Relaxed structures: Ti2Pd3NiGe3

Biaxial strain was applied to Ti2Pd3NiGe3 in the (001) plane. Positive strain is tensile. Indices refer to the conventional cell of the ordered crystal (Amm2). On the hexagonal axes of the simpler crystal in which Ti and Ni aren't told apart, (001) is of the type {11-20}. The atoms and the rest of the lattice relaxed, so that the only stress is the imposed one.

Ti2Pd3NiGe3 (Amm2), -0.75% biaxial strain in the (001) plane, relaxed in r2SCAN (VASP):
{"group": "Amm2", "cell": {"a": 3.679, "b": 11.205, "c": 6.562}, "sites": [["Ge", "2a", 0, 0, 0.0333], ["Ge", "4e", 0.5, 0.1479, 0.4902], ["Ni", "2a", 0, 0, 0.4138], ["Pd", "2b", 0.5, 0, 0.7647], ["Pd", "4e", 0.5, 0.1416, 0.1119], ["Ti", "4d", 0, 0.2083, 0.7919]]}

Ti2Pd3NiGe3 (Amm2), -0.75% biaxial strain in the (001) plane, relaxed in PBEsol (GPAW):
{"group": "Amm2", "cell": {"a": 3.656, "b": 11.108, "c": 6.534}, "sites": [["Ge", "2a", 0, 0, 0.0312], ["Ge", "4e", 0.5, 0.1483, 0.49], ["Ni", "2a", 0, 0, 0.4143], ["Pd", "2b", 0.5, 0, 0.7643], ["Pd", "4e", 0.5, 0.1407, 0.113], ["Ti", "4d", 0, 0.2077, 0.7921]]}

Ti2Pd3NiGe3 (Amm2), -2.25% biaxial strain in the (001) plane, relaxed in r2SCAN (VASP):
{"group": "Amm2", "cell": {"a": 3.623, "b": 11.035, "c": 6.666}, "sites": [["Ge", "2a", 0, 0, 0.0296], ["Ge", "4e", 0.5, 0.1464, 0.4901], ["Ni", "2a", 0, 0, 0.4067], ["Pd", "2b", 0.5, 0, 0.7663], ["Pd", "4e", 0.5, 0.142, 0.1151], ["Ti", "4d", 0, 0.2083, 0.7935]]}

Ti2Pd3NiGe3 (Amm2), -2.25% biaxial strain in the (001) plane, relaxed in PBEsol (GPAW):
{"group": "Amm2", "cell": {"a": 3.6, "b": 10.94, "c": 6.641}, "sites": [["Ge", "2a", 0, 0, 0.0269], ["Ge", "4e", 0.5, 0.1473, 0.4903], ["Ni", "2a", 0, 0, 0.4066], ["Pd", "2b", 0.5, 0, 0.7652], ["Pd", "4e", 0.5, 0.1406, 0.1168], ["Ti", "4d", 0, 0.2078, 0.7936]]}

Ti2Pd3NiGe3 (Amm2), -2.25% biaxial strain in the (001) plane, other dimensions held, relaxed in r2SCAN (VASP):
{"group": "Amm2", "cell": {"a": 3.623, "b": 11.035, "c": 6.513}, "sites": [["Ge", "2a", 0, 0, 0.0332], ["Ge", "4e", 0.5, 0.1477, 0.4898], ["Ni", "2a", 0, 0, 0.4133], ["Pd", "2b", 0.5, 0, 0.7649], ["Pd", "4e", 0.5, 0.1415, 0.1128], ["Ti", "4d", 0, 0.2079, 0.7917]]}

Ti2Pd3NiGe3 (Amm2), -2.25% biaxial strain in the (001) plane, other dimensions held, relaxed in PBEsol (GPAW):
{"group": "Amm2", "cell": {"a": 3.6, "b": 10.94, "c": 6.486}, "sites": [["Ge", "2a", 0, 0, 0.0306], ["Ge", "4e", 0.5, 0.1483, 0.4899], ["Ni", "2a", 0, 0, 0.4131], ["Pd", "2b", 0.5, 0, 0.7642], ["Pd", "4e", 0.5, 0.1404, 0.1141], ["Ti", "4d", 0, 0.2074, 0.792]]}
